Relaxed structures: LiH

In strained LiH, one Li atom in 16 was replaced by Mn, Zn or Pb. All runs used one cell of 32 atoms, in which the atoms and the lattice normal to the strained plane relaxed.

Mn substituting for Li in LiH (R-3m), under -2.4% of biaxial strain in the (111) plane, 1 in 16, relaxed in PBEsol (GPAW):
{"group": "R-3m", "cell": {"a": 10.989, "c": 6.897}, "sites": [["H", "3b", 0, 0, 0.5], ["H", "9d", 0, 0.5, 0.5], ["H", "18g", 0, 0.2502, 0.5], ["H", "18h", 0.0733, 0.1465, 0.1462], ["Li", "9e", 0, 0.5, 0], ["Li", "18f", 0, 0.2452, 0], ["Li", "18h", 0.0819, 0.1638, 0.6736], ["Mn", "3a", 0, 0, 0]]}

Zn substituting for Li in LiH (R-3m), under -2.4% of biaxial strain in the (111) plane, 1 in 16, relaxed in PBEsol (GPAW):
{"group": "R-3m", "cell": {"a": 10.989, "c": 6.978}, "sites": [["H", "3b", 0, 0, 0.5], ["H", "9d", 0, 0.5, 0.5], ["H", "18g", 0, 0.2501, 0.5], ["H", "18h", 0.0795, 0.159, 0.1584], ["Li", "9e", 0, 0.5, 0], ["Li", "18f", 0, 0.252, 0], ["Li", "18h", 0.0841, 0.1682, 0.6636], ["Zn", "3a", 0, 0, 0]]}

Pb substituting for Li in LiH (R-3m), under -2.4% of biaxial strain in the (111) plane, 1 in 16, relaxed in PBEsol (GPAW):
{"group": "R-3m", "cell": {"a": 10.989, "c": 7.412}, "sites": [["H", "3b", 0, 0, 0.5], ["H", "9d", 0, 0.5, 0.5], ["H", "18g", 0, 0.2515, 0.5], ["H", "18h", 0.09, 0.18, 0.1999], ["Li", "9e", 0, 0.5, 0], ["Li", "18f", 0, 0.2587, 0], ["Li", "18h", 0.0847, 0.1693, 0.653], ["Pb", "3a", 0, 0, 0]]}
